Relaxed structures: MgAl2O4

The amount of Ge in MgAl2O4 was varied, by putting it in place of one Al atom (6-fold site) in cells of 28 and 14 atoms. In each cell the atoms and the lattice relaxed.

Ge substituting for Al (6-fold site) in MgAl2O4 (R3m), 12.5% Ge, spin-polarized, relaxed in PBEsol (VASP):
28
Lattice="-2.8754 4.9895 -0.0176 5.7587 0.0046 0.0176 -0.0316 -3.3111 -9.4676" pbc="T T T"
Mg -0.009 0.005 -8.855
O 2.715 -1.567 -8.312
O 0.039 -1.797 -8.166
O 1.575 0.865 -8.166
O -1.56 0.901 -8.15
Al 2.891 0.026 -7.116
Al -1.452 2.472 -7.134
Ge 1.491 2.468 -7.13
O 2.887 1.663 -6.062
O 1.464 -0.845 -6.019
O 4.207 -0.716 -5.915
O -0.151 1.704 -5.932
Al -0.021 0.012 -5.337
Mg -0.019 3.34 -4.713
Mg 2.895 1.658 -4.082
O 0.001 0 -3.458
O 2.871 -0.132 -3.373
O -1.326 2.569 -3.39
O 1.321 2.567 -3.408
Al -0.004 1.713 -2.391
Al -1.402 4.139 -2.396
Al 1.398 4.141 -2.391
O 1.37 0.799 -1.317
O 4.367 0.808 -1.271
O 0.002 3.328 -1.339
O 2.876 3.408 -1.317
Al 2.85 1.684 -0.708
Mg -2.841 4.969 -0.027

Ge substituting for Al (6-fold site) in MgAl2O4 (R3m), 25% Ge, relaxed in PBEsol (VASP):
14
Lattice="2.9161 -5.0511 0.0374 5.8324 0.0001 0.0374 -2.8854 1.6659 4.7343" pbc="T T T"
Mg 2.962 -1.71 0.664
O 5.723 -3.304 1.265
O 1.37 -0.791 1.324
O 2.999 -3.527 1.359
O 4.554 -0.834 1.359
Ge -1.356 0.783 2.348
Al 0.051 -1.676 2.36
Al 1.477 0.793 2.36
O 0.063 -0.037 3.416
O 4.424 -2.554 3.521
O 1.374 -2.43 3.541
O 2.791 0.025 3.541
Al 2.904 -1.676 4.136
Mg -2.861 1.652 4.725
